Relaxed structures: TiTe2

One point defect at a time was put into TiTe2: Te vacancy (site 2 of 2); H interstitial. The perfect cell has 24 atoms. Its lattice was held, and the atoms relaxed.

A neutral Te vacancy (site 2 of 2) in TiTe2 (P63mc), 24-atom cell, relaxed in r2SCAN+D3(BJ) (our DFT code):
{"group": "P3m1", "cell": {"a": 7.525, "c": 13.464}, "sites": [["Te", "1a", 0, 0, 0.6273], ["Te", "1b", "1/3", "2/3", 0.8495], ["Te", "1c", "2/3", "1/3", 0.3731], ["Te", "3d", 0.0035, 0.5018, 0.1305], ["Te", "3d", 0.1662, 0.3323, 0.3727], ["Te", "3d", 0.3245, 0.1622, 0.8851], ["Te", "3d", 0.5004, 0.0008, 0.6259], ["Ti", "1b", "1/3", "2/3", 0.4982], ["Ti", "1c", "2/3", "1/3", 0.0054], ["Ti", "3d", 0.1909, 0.3818, 0.9934], ["Ti", "3d", 0.3327, 0.1664, 0.4993]]}

A neutral Te vacancy (site 2 of 2) in TiTe2 (P63mc), 24-atom cell, relaxed in rVV10 (our DFT code):
{"group": "P3m1", "cell": {"a": 7.625, "c": 13.524}, "sites": [["Te", "1a", 0, 0, 0.6279], ["Te", "1b", "1/3", "2/3", 0.1446], ["Te", "1c", "2/3", "1/3", 0.3709], ["Te", "3d", 0.1665, 0.333, 0.3722], ["Te", "3d", 0.1682, 0.3365, 0.8692], ["Te", "3d", 0.3408, 0.1704, 0.119], ["Te", "3d", 0.5007, 0.0013, 0.6285], ["Ti", "1a", 0, 0, 0.9967], ["Ti", "1b", "1/3", "2/3", 0.502], ["Ti", "3d", 0.0372, 0.5186, 0.0053], ["Ti", "3d", 0.3338, 0.1669, 0.5004]]}

A neutral Te vacancy (site 2 of 2) in TiTe2 (P63mc), 24-atom cell, relaxed in optPBE-vdW (VASP):
{"group": "P3m1", "cell": {"a": 7.602, "c": 13.839}, "sites": [["Te", "1a", 0, 0, 0.8535], ["Te", "1b", "1/3", "2/3", 0.3752], ["Te", "1c", "2/3", "1/3", 0.626], ["Te", "3d", 0.1648, 0.3296, 0.128], ["Te", "3d", 0.1669, 0.3337, 0.6248], ["Te", "3d", 0.3343, 0.1671, 0.3746], ["Te", "3d", 0.504, 0.008, 0.885], ["Ti", "1a", 0, 0, 0.4986], ["Ti", "1b", "1/3", "2/3", 0.0041], ["Ti", "3d", 0.2884, 0.1442, 0.9934], ["Ti", "3d", 0.5003, 0.0006, 0.4997]]}

A neutral H interstitial in TiTe2 (P63mc), 24-atom cell, relaxed in r2SCAN+D3(BJ) (our DFT code):
{"group": "P3m1", "cell": {"a": 7.525, "c": 13.464}, "sites": [["H", "1c", "2/3", "1/3", 0.5406], ["Te", "1a", 0, 0, 0.1353], ["Te", "1a", 0, 0, 0.6249], ["Te", "1b", "1/3", "2/3", 0.8819], ["Te", "1c", "2/3", "1/3", 0.3603], ["Te", "3d", 0.0006, 0.5003, 0.1339], ["Te", "3d", 0.009, 0.5045, 0.643], ["Te", "3d", 0.1654, 0.3308, 0.3887], ["Te", "3d", 0.3324, 0.1662, 0.8807], ["Ti", "1b", "1/3", "2/3", 0.5093], ["Ti", "1c", "2/3", "1/3", 0.0069], ["Ti", "3d", 0.1661, 0.3323, 0.0072], ["Ti", "3d", 0.3684, 0.1842, 0.5109]]}

A neutral H interstitial in TiTe2 (P63mc), 24-atom cell, relaxed in rVV10 (our DFT code):
{"group": "P3m1", "cell": {"a": 7.625, "c": 13.524}, "sites": [["H", "1a", 0, 0, 0.4598], ["Te", "1a", 0, 0, 0.6418], ["Te", "1b", "1/3", "2/3", 0.1189], ["Te", "1c", "2/3", "1/3", 0.3741], ["Te", "1c", "2/3", "1/3", 0.8628], ["Te", "3d", 0.1671, 0.3341, 0.8645], ["Te", "3d", 0.1717, 0.3434, 0.3557], ["Te", "3d", 0.3345, 0.1672, 0.1205], ["Te", "3d", 0.5017, 0.0033, 0.6127], ["Ti", "1a", 0, 0, 0.9931], ["Ti", "1b", "1/3", "2/3", 0.492], ["Ti", "3d", 0.2964, 0.1482, 0.4891], ["Ti", "3d", 0.5007, 0.0015, 0.9925]]}

A neutral H interstitial in TiTe2 (P63mc), 24-atom cell, relaxed in optPBE-vdW (VASP):
{"group": "P3m1", "cell": {"a": 7.602, "c": 13.839}, "sites": [["H", "1b", "1/3", "2/3", 0.5395], ["Te", "1a", 0, 0, 0.8834], ["Te", "1b", "1/3", "2/3", 0.3615], ["Te", "1c", "2/3", "1/3", 0.1337], ["Te", "1c", "2/3", "1/3", 0.6232], ["Te", "3d", 0.1619, 0.3237, 0.6415], ["Te", "3d", 0.1664, 0.3328, 0.1325], ["Te", "3d", 0.3362, 0.1681, 0.3905], ["Te", "3d", 0.5004, 0.0008, 0.8823], ["Ti", "1a", 0, 0, 0.509], ["Ti", "1b", "1/3", "2/3", 0.0072], ["Ti", "3d", 0.0365, 0.5182, 0.5111], ["Ti", "3d", 0.3344, 0.1672, 0.0073]]}
